Computed properties of Ca3MgSe4 (Imm2)

This crystal was derived from MgSe (P63mc) by replacing 75% of the Mg by Ca in an ordered pattern.

The geometry is from r2SCAN (our DFT code, 500 eV cutoff) under symmetry constraints. Single-point runs followed with the hybrid HSE06 (VASP). Values from PBEsol (our DFT code) and the machine-learned potential MACE-MPA-0 follow a separate relaxation.

Computing times, on virtual CPUs of a shared AMD EPYC server
Method | k-points | One run
r2SCAN (our DFT code) | 6×6×6 | 2.1 min on 1 CPU
PBEsol (our DFT code) | 6×6×6 | 2 min on 1 CPU
HSE06 (VASP) | 4×4×4 | not given
HSE03 (our DFT code) | 4×4×4 | 74 s on 2 CPUs
MACE-MPA-0 | n/a | under 1 s on 1 CPU
One run is the wall time to compute the 8-atom cell from scratch, at fixed geometry with those k-points, plus any analysis of its bands, orbitals and charges, which differs between methods.

The cell's proportions changed by 38% as it relaxed.

Orthorhombic, Imm2 (No. 44), with a = 4.843 Å, b = 11.595 Å, c = 8.554 Å
Ca 4d (0, 0.2508, 0.665), 2b (0, 1/2, 0.334)
Mg 2a (0, 0, 0.337)
Se 2b (1/2, 0, 0.182), 2a (0, 0, 0.648), 4d (0, 0.2456, 0.335)

Ca has 5 Se at 2.82 to 2.98 Å; Mg has 5 Se at 2.67 to 2.85 Å.

At 0 K, r2SCAN finds no imaginary vibration at the zone centre.

Property | r2SCAN | HSE06 | PBEsol | MACE-MPA-0
Band gap (eV) | 2.60 | 2.91 | 1.99 | n/a
Formation energy (eV/atom) | −1.959 | n/a | −1.698 | −1.718
Volume per atom (Å³) | 30.02 | n/a | 29.30 | 30.57
Mean static permittivity | 9.1 | n/a | 9.3 | n/a
Bulk modulus (GPa) | n/a | n/a | 42 | 41
Harmonic-mean electron mass (m_e) | 0.294 | n/a | 0.265 | n/a
Harmonic-mean hole mass (m_e) | 0.44 | n/a | 0.38 | n/a
Long-wavelength refractive index | 2.06 | n/a | 2.18 | n/a
Shear modulus (GPa) | n/a | n/a | 12 | 14

In r2SCAN the gap is direct in this ordered cell; the valence edge is mainly Se p; the conduction edge is mainly Ca s, Mg s and Se s.